Relaxed structures: InGaSe2

One point defect at a time was put into InGaSe2: Ga vacancy; H interstitial. The perfect cell has 32 atoms. Its lattice was held, and the atoms relaxed.

InGaSe2 (P-3m1), relaxed in r2SCAN+D3(BJ) (VASP):
{"group": "P-3m1", "cell": {"a": 3.879, "c": 16.577}, "sites": [["Ga", "2d", "1/3", "2/3", 0.1652], ["In", "2d", "1/3", "2/3", 0.3227], ["Se", "2d", "1/3", "2/3", 0.5964], ["Se", "2d", "1/3", "2/3", 0.9018]]}

InGaSe2 (P-3m1), relaxed in rev-vdW-DF2 (VASP):
{"group": "P-3m1", "cell": {"a": 3.914, "c": 16.563}, "sites": [["Ga", "2d", "1/3", "2/3", 0.1646], ["In", "2d", "1/3", "2/3", 0.3236], ["Se", "2d", "1/3", "2/3", 0.594], ["Se", "2d", "1/3", "2/3", 0.9039]]}

A neutral Ga vacancy in InGaSe2 (P-3m1), 32-atom cell, relaxed in r2SCAN+D3(BJ) (VASP):
{"group": "P3m1", "cell": {"a": 7.758, "c": 16.577}, "sites": [["Ga", "1c", "2/3", "1/3", 0.1618], ["Ga", "3d", 0.167, 0.334, 0.1616], ["Ga", "3d", 0.3349, 0.1674, 0.8332], ["In", "1b", "1/3", "2/3", 0.7458], ["In", "1c", "2/3", "1/3", 0.3204], ["In", "3d", 0.167, 0.334, 0.32], ["In", "3d", 0.3433, 0.1716, 0.675], ["Se", "1b", "1/3", "2/3", 0.0941], ["Se", "1b", "1/3", "2/3", 0.4017], ["Se", "1c", "2/3", "1/3", 0.5874], ["Se", "1c", "2/3", "1/3", 0.9012], ["Se", "3d", 0.1788, 0.3576, 0.8762], ["Se", "3d", 0.1872, 0.3744, 0.6223], ["Se", "3d", 0.3326, 0.1663, 0.4013], ["Se", "3d", 0.3331, 0.1665, 0.0947]]}

A neutral Ga vacancy in InGaSe2 (P-3m1), 32-atom cell, relaxed in rev-vdW-DF2 (VASP):
{"group": "P3m1", "cell": {"a": 7.827, "c": 16.563}, "sites": [["Ga", "1b", "1/3", "2/3", 0.1617], ["Ga", "3d", 0.0004, 0.5002, 0.8334], ["Ga", "3d", 0.3327, 0.1664, 0.1615], ["In", "1a", 0, 0, 0.7454], ["In", "1b", "1/3", "2/3", 0.3217], ["In", "3d", 0.0086, 0.5043, 0.6735], ["In", "3d", 0.3327, 0.1664, 0.3213], ["Se", "1a", 0, 0, 0.0922], ["Se", "1a", 0, 0, 0.4045], ["Se", "1b", "1/3", "2/3", 0.5853], ["Se", "1b", "1/3", "2/3", 0.9024], ["Se", "3d", 0.291, 0.1455, 0.6192], ["Se", "3d", 0.3078, 0.1539, 0.8781], ["Se", "3d", 0.5001, 0.0002, 0.0928], ["Se", "3d", 0.5003, 0.0007, 0.4041]]}

A neutral H interstitial in InGaSe2 (P-3m1), 32-atom cell, spin-polarized, relaxed in r2SCAN+D3(BJ) (VASP):
{"group": "P3m1", "cell": {"a": 7.758, "c": 16.577}, "sites": [["Ga", "1a", 0, 0, 0.833], ["Ga", "1b", "1/3", "2/3", 0.1325], ["Ga", "3d", 0.3357, 0.1679, 0.1613], ["Ga", "3d", 0.5003, 0.0006, 0.8337], ["H", "1b", "1/3", "2/3", 0.2334], ["In", "1a", 0, 0, 0.6761], ["In", "1b", "1/3", "2/3", 0.3488], ["In", "3d", 0.3366, 0.1683, 0.3194], ["In", "3d", 0.5001, 0.0002, 0.6761], ["Se", "1a", 0, 0, 0.0968], ["Se", "1a", 0, 0, 0.3984], ["Se", "1b", "1/3", "2/3", 0.595], ["Se", "1b", "1/3", "2/3", 0.9002], ["Se", "3d", 0.3325, 0.1662, 0.9001], ["Se", "3d", 0.333, 0.1665, 0.5952], ["Se", "3d", 0.5095, 0.019, 0.0887], ["Se", "3d", 0.5097, 0.0195, 0.4091]]}

A neutral H interstitial in InGaSe2 (P-3m1), 32-atom cell, spin-polarized, relaxed in rev-vdW-DF2 (VASP):
{"group": "P3m1", "cell": {"a": 7.827, "c": 16.563}, "sites": [["Ga", "1a", 0, 0, 0.8335], ["Ga", "1b", "1/3", "2/3", 0.1357], ["Ga", "3d", 0.3314, 0.1657, 0.1596], ["Ga", "3d", 0.5001, 0.0001, 0.8339], ["H", "1b", "1/3", "2/3", 0.2378], ["In", "1a", 0, 0, 0.6747], ["In", "1b", "1/3", "2/3", 0.3557], ["In", "3d", 0.3309, 0.1654, 0.3195], ["In", "3d", 0.5001, 0.0002, 0.6745], ["Se", "1a", 0, 0, 0.091], ["Se", "1a", 0, 0, 0.4041], ["Se", "1b", "1/3", "2/3", 0.5916], ["Se", "1b", "1/3", "2/3", 0.9024], ["Se", "3d", 0.3325, 0.1662, 0.9021], ["Se", "3d", 0.3327, 0.1664, 0.5919], ["Se", "3d", 0.5067, 0.0134, 0.0875], ["Se", "3d", 0.5118, 0.0236, 0.4105]]}
